Relaxed structures: Y4CdAuZn2

In Y4CdAuZn2, every Cd atom was replaced by Cu or Ag. Each began in the structure of Y4CdAuZn2, and the atoms and the lattice relaxed within its symmetry.

Y4CdAuZn2 (Pmm2), relaxed in SOGGA (VASP):
{"group": "Pmm2", "cell": {"a": 3.571, "b": 5.036, "c": 10.038}, "sites": [["Au", "1d", 0.5, 0.5, 0.374], ["Cd", "1c", 0.5, 0, 0.6323], ["Y", "1a", 0, 0, 0.3669], ["Y", "1a", 0, 0, 0.8857], ["Y", "1b", 0, 0.5, 0.1252], ["Y", "1b", 0, 0.5, 0.6222], ["Zn", "1c", 0.5, 0, 0.1205], ["Zn", "1d", 0.5, 0.5, 0.8732]]}

Y4CdAuZn2 (Pmm2), relaxed in vdW-DF-C09 (SIESTA):
{"group": "Pmm2", "cell": {"a": 3.559, "b": 5.015, "c": 9.998}, "sites": [["Au", "1d", 0.5, 0.5, 0.3793], ["Cd", "1c", 0.5, 0, 0.6267], ["Y", "1a", 0, 0, 0.3653], ["Y", "1a", 0, 0, 0.8838], ["Y", "1b", 0, 0.5, 0.1256], ["Y", "1b", 0, 0.5, 0.6254], ["Zn", "1c", 0.5, 0, 0.1192], ["Zn", "1d", 0.5, 0.5, 0.8748]]}

Y4CuAuZn2 (Pmm2), relaxed in PBEsol (VASP):
{"group": "Pmm2", "cell": {"a": 3.523, "b": 4.941, "c": 9.888}, "sites": [["Au", "1d", 0.5, 0.5, 0.376], ["Cu", "1c", 0.5, 0, 0.6279], ["Y", "1a", 0, 0, 0.3793], ["Y", "1a", 0, 0, 0.8685], ["Y", "1b", 0, 0.5, 0.1263], ["Y", "1b", 0, 0.5, 0.6265], ["Zn", "1c", 0.5, 0, 0.1146], ["Zn", "1d", 0.5, 0.5, 0.8809]]}

Y4CuAuZn2 (Pmm2), relaxed in SOGGA (VASP):
{"group": "Pmm2", "cell": {"a": 3.514, "b": 4.929, "c": 9.865}, "sites": [["Au", "1d", 0.5, 0.5, 0.3768], ["Cu", "1c", 0.5, 0, 0.6266], ["Y", "1a", 0, 0, 0.379], ["Y", "1a", 0, 0, 0.8682], ["Y", "1b", 0, 0.5, 0.1268], ["Y", "1b", 0, 0.5, 0.6267], ["Zn", "1c", 0.5, 0, 0.1142], ["Zn", "1d", 0.5, 0.5, 0.8816]]}

Y4CuAuZn2 (Pmm2), relaxed in vdW-DF-C09 (SIESTA):
{"group": "Pmm2", "cell": {"a": 3.492, "b": 4.881, "c": 9.898}, "sites": [["Au", "1d", 0.5, 0.5, 0.3883], ["Cu", "1c", 0.5, 0, 0.6129], ["Y", "1a", 0, 0, 0.375], ["Y", "1a", 0, 0, 0.8644], ["Y", "1b", 0, 0.5, 0.1308], ["Y", "1b", 0, 0.5, 0.6317], ["Zn", "1c", 0.5, 0, 0.1069], ["Zn", "1d", 0.5, 0.5, 0.8899]]}

Y4AgAuZn2 (Pmm2), relaxed in PBEsol (VASP):
{"group": "Pmm2", "cell": {"a": 3.557, "b": 4.991, "c": 10.002}, "sites": [["Ag", "1c", 0.5, 0, 0.6268], ["Au", "1d", 0.5, 0.5, 0.376], ["Y", "1a", 0, 0, 0.3706], ["Y", "1a", 0, 0, 0.8779], ["Y", "1b", 0, 0.5, 0.1264], ["Y", "1b", 0, 0.5, 0.6253], ["Zn", "1c", 0.5, 0, 0.1159], ["Zn", "1d", 0.5, 0.5, 0.8812]]}

Y4AgAuZn2 (Pmm2), relaxed in SOGGA (VASP):
{"group": "Pmm2", "cell": {"a": 3.548, "b": 4.977, "c": 9.982}, "sites": [["Ag", "1c", 0.5, 0, 0.6247], ["Au", "1d", 0.5, 0.5, 0.3776], ["Y", "1a", 0, 0, 0.3702], ["Y", "1a", 0, 0, 0.8773], ["Y", "1b", 0, 0.5, 0.127], ["Y", "1b", 0, 0.5, 0.6259], ["Zn", "1c", 0.5, 0, 0.115], ["Zn", "1d", 0.5, 0.5, 0.8824]]}

Y4AgAuZn2 (Pmm2), relaxed in vdW-DF-C09 (SIESTA):
{"group": "Pmm2", "cell": {"a": 3.532, "b": 4.963, "c": 9.944}, "sites": [["Ag", "1c", 0.5, 0, 0.624], ["Au", "1d", 0.5, 0.5, 0.3788], ["Y", "1a", 0, 0, 0.37], ["Y", "1a", 0, 0, 0.8778], ["Y", "1b", 0, 0.5, 0.126], ["Y", "1b", 0, 0.5, 0.6265], ["Zn", "1c", 0.5, 0, 0.1176], ["Zn", "1d", 0.5, 0.5, 0.8793]]}

Y4CuAuZn2 (Pmm2), held on the lattice of Y4CdAuZn2, relaxed in r2SCAN (VASP):
{"group": "Pmm2", "cell": {"a": 3.626, "b": 5.105, "c": 10.182}, "sites": [["Au", "1d", 0.5, 0.5, 0.3747], ["Cu", "1c", 0.5, 0, 0.6298], ["Y", "1a", 0, 0, 0.38], ["Y", "1a", 0, 0, 0.8682], ["Y", "1b", 0, 0.5, 0.128], ["Y", "1b", 0, 0.5, 0.624], ["Zn", "1c", 0.5, 0, 0.1162], ["Zn", "1d", 0.5, 0.5, 0.8792]]}

Y4CuAuZn2 (Pmm2), held on the lattice of Y4CdAuZn2, relaxed in PBEsol (VASP):
{"group": "Pmm2", "cell": {"a": 3.58, "b": 5.048, "c": 10.063}, "sites": [["Au", "1d", 0.5, 0.5, 0.3752], ["Cu", "1c", 0.5, 0, 0.6291], ["Y", "1a", 0, 0, 0.38], ["Y", "1a", 0, 0, 0.8685], ["Y", "1b", 0, 0.5, 0.1273], ["Y", "1b", 0, 0.5, 0.6247], ["Zn", "1c", 0.5, 0, 0.1152], ["Zn", "1d", 0.5, 0.5, 0.8799]]}

Y4CuAuZn2 (Pmm2), held on the lattice of Y4CdAuZn2, relaxed in SOGGA (VASP):
{"group": "Pmm2", "cell": {"a": 3.571, "b": 5.036, "c": 10.039}, "sites": [["Au", "1d", 0.5, 0.5, 0.3757], ["Cu", "1c", 0.5, 0, 0.6281], ["Y", "1a", 0, 0, 0.3798], ["Y", "1a", 0, 0, 0.8685], ["Y", "1b", 0, 0.5, 0.1276], ["Y", "1b", 0, 0.5, 0.6247], ["Zn", "1c", 0.5, 0, 0.1153], ["Zn", "1d", 0.5, 0.5, 0.8803]]}

Y4CuAuZn2 (Pmm2), held on the lattice of Y4CdAuZn2, relaxed in vdW-DF-C09 (SIESTA):
{"group": "Pmm2", "cell": {"a": 3.558, "b": 5.016, "c": 9.996}, "sites": [["Au", "1d", 0.5, 0.5, 0.3818], ["Cu", "1c", 0.5, 0, 0.6195], ["Y", "1a", 0, 0, 0.3787], ["Y", "1a", 0, 0, 0.8672], ["Y", "1b", 0, 0.5, 0.1285], ["Y", "1b", 0, 0.5, 0.6271], ["Zn", "1c", 0.5, 0, 0.1149], ["Zn", "1d", 0.5, 0.5, 0.8823]]}
